Relaxed structures: C8H6N2O2Te4

In C8H6N2O2Te4 at 1.5 GPa, every N atom was replaced by P, As or Sb. Each began in the structure of C8H6N2O2Te4, and the atoms and the lattice relaxed at 1.5 GPa within its symmetry.

C8H6N2O2Te4 (P-1), at 1.5 GPa, relaxed in rVV10 (our DFT code):
{"group": "P-1", "cell": {"a": 3.96, "b": 6.69, "c": 11.578, "alpha": 75.41, "beta": 88.97, "gamma": 81.82}, "sites": [["C", "2i", 0.0745, 0.5113, 0.7524], ["C", "2i", 0.1925, 0.1282, 0.837], ["C", "2i", 0.4156, 0.3015, 0.6412], ["C", "2i", 0.4159, 0.4949, 0.5529], ["H", "2i", 0.0749, 0.8977, 0.1524], ["H", "2i", 0.2926, 0.1441, 0.9218], ["H", "2i", 0.3432, 0.997, 0.8108], ["N", "2i", 0.2188, 0.3179, 0.7425], ["O", "2i", 0.4218, 0.8696, 0.3692], ["Te", "2i", 0.16, 0.7519, 0.6028], ["Te", "2i", 0.2419, 0.4247, 0.1117]]}

C8H6N2O2Te4 (P-1), at 1.5 GPa, relaxed in BEEF-vdW (VASP):
{"group": "P-1", "cell": {"a": 4.091, "b": 6.905, "c": 11.685, "alpha": 73.8, "beta": 87.44, "gamma": 81.48}, "sites": [["C", "2i", 0.0768, 0.5046, 0.7521], ["C", "2i", 0.1902, 0.1306, 0.839], ["C", "2i", 0.4113, 0.3032, 0.6418], ["C", "2i", 0.4173, 0.494, 0.5531], ["H", "2i", 0.0688, 0.8904, 0.1474], ["H", "2i", 0.2906, 0.1422, 0.9215], ["H", "2i", 0.3288, 0.0035, 0.8123], ["N", "2i", 0.2196, 0.3172, 0.7435], ["O", "2i", 0.4366, 0.863, 0.3691], ["Te", "2i", 0.1696, 0.7409, 0.6028], ["Te", "2i", 0.2271, 0.4332, 0.1124]]}

C8H6N2O2Te4 (P-1), at 1.5 GPa, relaxed in HSE06+D3(BJ) (our DFT code):
{"group": "P-1", "cell": {"a": 3.813, "b": 6.703, "c": 11.357, "alpha": 73.7, "beta": 89.09, "gamma": 82.07}, "sites": [["C", "2i", 0.1008, 0.5129, 0.7592], ["C", "2i", 0.1969, 0.131, 0.8473], ["C", "2i", 0.4151, 0.3012, 0.646], ["C", "2i", 0.416, 0.496, 0.5539], ["H", "2i", 0.0793, 0.8935, 0.1422], ["H", "2i", 0.2989, 0.1458, 0.9332], ["H", "2i", 0.3486, 0.9991, 0.8234], ["N", "2i", 0.2295, 0.3186, 0.7495], ["O", "2i", 0.4298, 0.8679, 0.3648], ["Te", "2i", 0.1763, 0.7491, 0.6035], ["Te", "2i", 0.2414, 0.4253, 0.1102]]}

C8H6P2O2Te4 (P-1), at 1.5 GPa, relaxed in r2SCAN+D3(BJ) (our DFT code):
{"group": "P-1", "cell": {"a": 4.48, "b": 6.399, "c": 11.219, "alpha": 100.86, "beta": 90.53, "gamma": 92.27}, "sites": [["C", "2i", 0.0476, 0.5129, 0.757], ["C", "2i", 0.3151, 0.9341, 0.871], ["C", "2i", 0.4119, 0.7321, 0.6212], ["C", "2i", 0.4132, 0.5204, 0.5507], ["H", "2i", 0.1536, 0.0215, 0.9303], ["H", "2i", 0.4483, 0.836, 0.9188], ["H", "2i", 0.4625, 0.0484, 0.8368], ["O", "2i", 0.4294, 0.1194, 0.4064], ["P", "2i", 0.1359, 0.7713, 0.7385], ["Te", "2i", 0.1645, 0.2807, 0.6107], ["Te", "2i", 0.2095, 0.5601, 0.1065]]}

C8H6P2O2Te4 (P-1), at 1.5 GPa, relaxed in rVV10 (our DFT code):
{"group": "P-1", "cell": {"a": 4.446, "b": 6.408, "c": 11.474, "alpha": 78.82, "beta": 89.8, "gamma": 88.24}, "sites": [["C", "2i", 0.0451, 0.4867, 0.7575], ["C", "2i", 0.3221, 0.0691, 0.8707], ["C", "2i", 0.41, 0.2672, 0.6214], ["C", "2i", 0.4126, 0.4787, 0.5505], ["H", "2i", 0.1599, 0.9826, 0.9325], ["H", "2i", 0.4593, 0.172, 0.9139], ["H", "2i", 0.4693, 0.9526, 0.8376], ["O", "2i", 0.4294, 0.8829, 0.4055], ["P", "2i", 0.1298, 0.2247, 0.7401], ["Te", "2i", 0.1625, 0.7223, 0.6104], ["Te", "2i", 0.2126, 0.4347, 0.1068]]}

C8H6P2O2Te4 (P-1), at 1.5 GPa, relaxed in HSE06+D3(BJ) (our DFT code):
{"group": "P-1", "cell": {"a": 4.439, "b": 6.308, "c": 11.096, "alpha": 100.59, "beta": 91.02, "gamma": 92.09}, "sites": [["C", "2i", 0.0467, 0.5144, 0.7575], ["C", "2i", 0.3122, 0.9393, 0.8726], ["C", "2i", 0.4132, 0.5204, 0.551], ["C", "2i", 0.4145, 0.735, 0.6217], ["H", "2i", 0.1478, 0.0296, 0.9303], ["H", "2i", 0.4424, 0.8392, 0.9226], ["H", "2i", 0.4646, 0.0534, 0.8388], ["O", "2i", 0.4243, 0.1167, 0.4056], ["P", "2i", 0.1356, 0.7756, 0.7383], ["Te", "2i", 0.1611, 0.2811, 0.6116], ["Te", "2i", 0.2126, 0.5562, 0.1053]]}

C8H6As2O2Te4 (P-1), at 1.5 GPa, relaxed in r2SCAN+D3(BJ) (our DFT code):
{"group": "P-1", "cell": {"a": 4.633, "b": 6.303, "c": 11.434, "alpha": 77.84, "beta": 88.4, "gamma": 88.22}, "sites": [["As", "2i", 0.1024, 0.1888, 0.7429], ["C", "2i", 0.03, 0.4807, 0.7569], ["C", "2i", 0.3188, 0.0642, 0.8852], ["C", "2i", 0.4061, 0.2555, 0.6182], ["C", "2i", 0.4104, 0.4752, 0.5498], ["H", "2i", 0.1961, 0.1037, 0.9608], ["H", "2i", 0.3313, 0.8893, 0.8941], ["H", "2i", 0.468, 0.8669, 0.1202], ["O", "2i", 0.433, 0.888, 0.409], ["Te", "2i", 0.155, 0.7114, 0.609], ["Te", "2i", 0.201, 0.434, 0.1069]]}

C8H6As2O2Te4 (P-1), at 1.5 GPa, relaxed in rVV10 (our DFT code):
{"group": "P-1", "cell": {"a": 4.618, "b": 6.3, "c": 11.653, "alpha": 77.9, "beta": 88.18, "gamma": 88.66}, "sites": [["As", "2i", 0.0964, 0.1834, 0.7434], ["C", "2i", 0.0239, 0.4814, 0.7561], ["C", "2i", 0.3202, 0.0664, 0.8855], ["C", "2i", 0.4069, 0.2549, 0.6181], ["C", "2i", 0.4104, 0.474, 0.5495], ["H", "2i", 0.1931, 0.1052, 0.9597], ["H", "2i", 0.3374, 0.8901, 0.895], ["H", "2i", 0.4666, 0.8592, 0.1206], ["O", "2i", 0.4289, 0.8903, 0.4081], ["Te", "2i", 0.1502, 0.7143, 0.6078], ["Te", "2i", 0.2058, 0.4296, 0.1081]]}

C8H6As2O2Te4 (P-1), at 1.5 GPa, relaxed in HSE06+D3(BJ) (our DFT code):
{"group": "P-1", "cell": {"a": 4.611, "b": 6.184, "c": 11.312, "alpha": 78.2, "beta": 88.53, "gamma": 88.36}, "sites": [["As", "2i", 0.1018, 0.182, 0.7429], ["C", "2i", 0.0252, 0.479, 0.7566], ["C", "2i", 0.3175, 0.0611, 0.8864], ["C", "2i", 0.4077, 0.2517, 0.619], ["C", "2i", 0.4103, 0.4754, 0.5498], ["H", "2i", 0.1917, 0.1003, 0.9623], ["H", "2i", 0.3344, 0.8831, 0.8956], ["H", "2i", 0.4704, 0.866, 0.1181], ["O", "2i", 0.4276, 0.8917, 0.4073], ["Te", "2i", 0.148, 0.7115, 0.6087], ["Te", "2i", 0.2035, 0.4364, 0.1057]]}
